Relaxed structures: SrLa5Ag6

Films of SrLa5Ag6 were cut with (010) or (100) faces. Each has the bulk's composition, and bare surfaces. Indices refer to the conventional cell of the ordered crystal (Cmmm). On the cubic axes of the simpler crystal in which Sr and La aren't told apart, (010) is of the type {110} and (100) is of the type {110}. The in-plane lattice was held at the bulk's, and all atoms relaxed.

SrLa5Ag6 (Cmmm), relaxed in PBEsol:
{"group": "Cmmm", "cell": {"a": 5.325, "b": 16.026, "c": 7.507}, "sites": [["Ag", "4l", 0, 0.5, 0.2615], ["Ag", "8n", 0, 0.1718, 0.2522], ["La", "2d", 0, 0, 0.5], ["La", "4i", 0, 0.3363, 0], ["La", "4j", 0, 0.3345, 0.5], ["Sr", "2a", 0, 0, 0]]}

The (010) surface of SrLa5Ag6 (Cmmm), 8.0 Å film, relaxed in r2SCAN:
12
Lattice="7.644 0 0 0 5.406 0 0 0 18.4862" pbc="T T F"
La 3.822 0 6.486
La 0 0 6.64
Ag 1.951 2.703 6.715
Ag 5.693 2.703 6.715
Ag 2.095 0 9.243
Ag 5.549 0 9.243
Sr 0 2.703 9.243
La 3.822 2.703 9.243
La 0 0 11.846
Ag 1.951 2.703 11.771
Ag 5.693 2.703 11.771
La 3.822 0 12

The (010) surface of SrLa5Ag6 (Cmmm), 8.0 Å film, relaxed in PBEsol:
12
Lattice="7.5012 0 0 0 5.3273 0 0 0 18.4862" pbc="T T F"
La 3.751 0 6.505
La 0 0 6.69
Ag 1.923 2.664 6.74
Ag 5.578 2.664 6.74
Ag 2.067 0 9.243
Ag 5.434 0 9.243
Sr 0 2.664 9.243
La 3.751 2.664 9.243
Ag 1.923 2.664 11.747
Ag 5.578 2.664 11.747
La 0 0 11.796
La 3.751 0 11.982

The (100) surface of SrLa5Ag6 (Cmmm), 8.0 Å film, relaxed in r2SCAN:
36
Lattice="16.2614 0 0 0 7.644 0 0 0 18.3358" pbc="T T F"
Sr 8.131 0 6.161
La 2.662 3.822 6.426
La 13.599 3.822 6.426
La 8.131 3.822 6.501
La 2.766 0 6.597
La 13.495 0 6.597
Ag 0 1.9 6.627
Ag 0 5.744 6.627
Ag 5.394 1.981 6.689
Ag 10.867 1.981 6.689
Ag 5.394 5.663 6.689
Ag 10.867 5.663 6.689
Sr 0 0 9.168
La 5.624 0 9.168
La 10.638 0 9.168
Ag 2.78 2.023 9.168
Ag 13.481 2.023 9.168
Ag 8.131 2.129 9.168
La 0 3.822 9.168
La 5.38 3.822 9.168
La 10.881 3.822 9.168
Ag 8.131 5.515 9.168
Ag 2.78 5.621 9.168
Ag 13.481 5.621 9.168
Ag 5.394 1.981 11.647
Ag 10.867 1.981 11.647
Ag 5.394 5.663 11.647
Ag 10.867 5.663 11.647
La 2.766 0 11.738
La 13.495 0 11.738
Ag 0 1.9 11.709
Ag 0 5.744 11.709
La 8.131 3.822 11.835
La 2.662 3.822 11.909
La 13.599 3.822 11.909
Sr 8.131 0 12.175

The (100) surface of SrLa5Ag6 (Cmmm), 8.0 Å film, relaxed in PBEsol:
36
Lattice="16.0321 0 0 0 7.5012 0 0 0 18.3358" pbc="T T F"
Sr 8.016 0 6.179
La 2.618 3.751 6.443
La 13.414 3.751 6.443
La 8.016 3.751 6.528
La 2.727 0 6.665
La 13.306 0 6.665
Ag 0 1.855 6.655
Ag 5.319 1.959 6.713
Ag 10.713 1.959 6.713
Ag 5.319 5.542 6.713
Ag 10.713 5.542 6.713
Ag 0 5.646 6.655
Sr 0 0 9.168
La 5.557 0 9.168
La 10.475 0 9.168
Ag 2.734 2.027 9.168
Ag 13.298 2.027 9.168
Ag 8.016 2.084 9.168
La 0 3.751 9.168
La 5.311 3.751 9.168
La 10.721 3.751 9.168
Ag 8.016 5.417 9.168
Ag 2.734 5.474 9.168
Ag 13.298 5.474 9.168
Ag 5.319 1.959 11.623
Ag 10.713 1.959 11.623
Ag 5.319 5.542 11.623
Ag 10.713 5.542 11.623
La 2.727 0 11.671
La 13.306 0 11.671
Ag 0 1.855 11.681
Ag 0 5.646 11.681
La 8.016 3.751 11.808
La 2.618 3.751 11.893
La 13.414 3.751 11.893
Sr 8.016 0 12.157
